Cubic RuGaGe from first principles

RuGaGe was modelled from CoGaGe (F-43m) by replacing Co by Ru.

Our DFT code relaxed the cell in r2SCAN, with our DFT code's soft PAW datasets, plane waves to 500 eV, Gaussian smearing of 0.1 eV. A copy was also relaxed with the hybrid HSE06 (our DFT code).

Computing times, on virtual CPUs of a shared AMD EPYC server
Method | k-points | One run
r2SCAN (our DFT code) | 12×12×12 | 27 s on 1 CPU
OFR2 (VASP) | 12×12×12 | not given
r2SCAN+rVV10 (our DFT code) | 12×12×12 | 13 s on 1 CPU
HSE06 (our DFT code) | 10×10×10 | 38 s on 4 CPUs
HISS (our DFT code) | 10×10×10 | 46 s on 4 CPUs
PBEsol+DMFT (w2dynamics) | 18×18×18 | not given
One run is the wall time to compute the 3-atom cell from scratch, at fixed geometry with those k-points, plus any analysis of its bands, orbitals and charges, which differs between methods. DMFT's k-points and times are for primitive cells, which can have fewer atoms, and one run covers its bands and all the iterations of its loop.

A machine-learned potential finds that this structure, once disturbed, distorts and gains at least 66 meV per atom. The plasma energy is the unscreened one, from the bands' slopes on the Fermi surface, which was sampled on a fine grid of its own, and not on the k-mesh. It is not the plasmon's energy, which is shifted by transitions between bands. Among metals that have been measured, Drude fits to optical data mostly come within 10% of such values for simple and noble metals. They are up to about 40% lower for transition metals and their compounds, and lower still for strongly correlated ones. The product ρλ of resistivity and mean free path follows from the Fermi surface alone, which was sampled on a fine grid of its own, and not on the k-mesh. It assumes one mean free path λ for all electrons, and gives neither ρ nor λ by itself. The smaller it is, the less resistivity a thin film's or wire's surfaces add. As a guide to real films it is rough: among metals that have been measured, fits to resistivity against thickness match it for some, and are larger for most, at times tenfold. HSE06 tends to make a metal's bands too wide and its moments too large, so a GGA is often nearer to measurement.

Cubic, F-43m (No. 216), with a = 5.849 Å
Ru 4a (0, 0, 0)
Ga 4c (1/4, 1/4, 1/4)
Ge 4d (1/4, 1/4, 3/4)

Method | Formation energy (eV/atom) | Volume per atom (Å³) | Drude plasma energy (mean over directions), in eV | Resistivity times mean free path, ρλ (mean over directions), in 10⁻¹⁶ Ω m²
r2SCAN | −0.068 | 16.68 | 7.07 | 7.96
HSE06 | −0.123 | 16.54 | n/a | n/a

It has no band gap in r2SCAN. It has none in HSE06 or HISS either. Dynamical mean-field theory (PBEsol+DMFT in w2dynamics; U = 4.7 eV and J = 0.62 eV on Ru d) describes the paramagnet at 600 K. Such results depend on U and J. The paramagnet is a Fermi liquid. It has a mass enhancement of 1.1 and no large unscreened d moment.

At 0 K, PBEsol in our DFT code finds no imaginary vibration at the zone centre, though the machine-learned potential PET-OMat-S finds it unstable, with imaginary vibration in a supercell of 24 atoms (down to 54i cm⁻¹).